Relaxed structures: Zr4GaSi

Films of Zr4GaSi with (101) faces were cut to different thicknesses. Each has the bulk's composition, and bare surfaces. Indices refer to the conventional cell of the ordered crystal (P4/mcc). The in-plane lattice was held at the bulk's, and all atoms relaxed.

Zr4GaSi (P4/mcc), relaxed in PBEsol:
{"group": "P4/mcc", "cell": {"a": 6.584, "c": 5.332}, "sites": [["Ga", "2a", 0, 0, 0.25], ["Si", "2c", 0.5, 0.5, 0.25], ["Zr", "8m", 0.1586, 0.3481, 0]]}

The (101) surface of Zr4GaSi (P4/mcc), 4.1 Å film, relaxed in r2SCAN:
12
Lattice="6.6697 0 0 0 8.557 0 0 0 15.8847" pbc="T T F"
Zr 4.254 0.741 6.627
Zr 1.078 4.99 6.697
Ga 6.65 7.688 6.775
Si 3.305 3.376 6.857
Zr 4.383 5.961 7.407
Zr 1.091 1.762 7.525
Zr 5.578 3.406 8.359
Zr 2.287 7.764 8.477
Si 3.365 1.791 9.027
Ga 0.019 6.036 9.11
Zr 5.592 0.177 9.188
Zr 2.415 4.427 9.258

The (101) surface of Zr4GaSi (P4/mcc), 4.1 Å film, relaxed in PBEsol:
12
Lattice="6.5841 0 0 0 8.4726 0 0 0 15.8847" pbc="T T F"
Zr 4.183 0.757 6.649
Zr 1.103 5 6.718
Si 3.261 3.362 6.818
Ga 6.579 7.648 6.769
Zr 4.323 5.909 7.409
Zr 1.068 1.776 7.576
Zr 5.516 3.341 8.309
Zr 2.261 7.68 8.476
Si 3.323 1.755 9.066
Ga 0.005 5.941 9.115
Zr 5.481 0.117 9.166
Zr 2.401 4.36 9.235

The (101) surface of Zr4GaSi (P4/mcc), 6.2 Å film, relaxed in r2SCAN:
18
Lattice="6.6697 0 0 0 8.557 0 0 0 17.9566" pbc="T T F"
Zr 4.325 0.825 6.649
Zr 1.11 5.064 6.648
Ga 6.651 7.668 6.73
Si 3.304 3.4 6.93
Zr 4.398 5.939 7.323
Zr 1.078 1.754 7.405
Zr 2.311 7.653 8.565
Zr 5.602 3.324 8.658
Si 3.3 1.736 8.978
Ga 6.649 6.015 8.978
Zr 5.602 0.148 9.299
Zr 2.311 4.377 9.391
Zr 1.078 1.719 10.552
Zr 4.398 6.091 10.634
Si 3.304 0.073 11.027
Ga 6.651 4.362 11.227
Zr 4.325 2.648 11.307
Zr 1.11 6.966 11.308

The (101) surface of Zr4GaSi (P4/mcc), 6.2 Å film, relaxed in PBEsol:
18
Lattice="6.5841 0 0 0 8.4726 0 0 0 17.9566" pbc="T T F"
Zr 4.255 0.777 6.675
Zr 1.081 4.981 6.674
Ga 6.576 7.585 6.75
Si 3.272 3.352 6.947
Zr 4.329 5.874 7.341
Zr 1.056 1.734 7.417
Zr 2.288 7.59 8.563
Zr 5.539 3.308 8.65
Si 3.269 1.719 8.978
Ga 6.575 5.956 8.978
Zr 5.539 0.131 9.306
Zr 2.288 4.321 9.394
Zr 1.056 1.704 10.54
Zr 4.329 6.037 10.616
Si 3.272 0.087 11.01
Ga 6.576 4.326 11.206
Zr 4.255 2.662 11.282
Zr 1.081 6.93 11.282

The (101) surface of Zr4GaSi (P4/mcc), 8.3 Å film, relaxed in r2SCAN:
24
Lattice="6.6697 0 0 0 8.557 0 0 0 20.0285" pbc="T T F"
Zr 0.985 4.976 6.635
Zr 4.225 0.763 6.656
Ga 6.625 7.648 6.736
Si 3.271 3.366 6.889
Zr 4.353 5.915 7.327
Zr 1.061 1.705 7.426
Zr 5.606 3.384 8.52
Zr 2.316 7.704 8.549
Si 3.315 1.758 9.017
Ga 6.66 6.048 8.97
Zr 5.586 0.14 9.312
Zr 2.289 4.376 9.337
Zr 1.084 1.638 10.717
Zr 4.38 5.959 10.692
Si 3.354 0.02 11.012
Ga 0.01 4.287 11.059
Zr 4.354 2.631 11.479
Zr 1.064 6.951 11.509
Zr 5.609 0.073 12.602
Zr 2.317 4.42 12.702
Si 3.399 6.969 13.14
Ga 0.045 2.687 13.292
Zr 2.445 1.015 13.373
Zr 5.685 5.359 13.393

The (101) surface of Zr4GaSi (P4/mcc), 8.3 Å film, relaxed in PBEsol:
24
Lattice="6.5841 0 0 0 8.4726 0 0 0 20.0285" pbc="T T F"
Zr 4.18 0.753 6.687
Zr 0.973 4.918 6.667
Ga 6.55 7.578 6.765
Si 3.236 3.338 6.915
Zr 1.039 1.698 7.443
Zr 4.288 5.867 7.355
Zr 5.536 3.366 8.528
Zr 2.291 7.642 8.557
Si 3.277 1.749 9.024
Ga 6.58 5.996 8.984
Zr 5.516 0.14 9.321
Zr 2.265 4.333 9.346
Zr 1.068 1.62 10.708
Zr 4.319 5.9 10.682
Si 3.307 0.012 11.005
Ga 0.004 4.237 11.044
Zr 4.293 2.591 11.472
Zr 1.048 6.867 11.5
Zr 5.545 0.063 12.586
Zr 2.296 4.366 12.674
Si 3.348 6.895 13.114
Zr 2.404 1.008 13.341
Ga 0.035 2.655 13.263
Zr 5.611 5.315 13.361
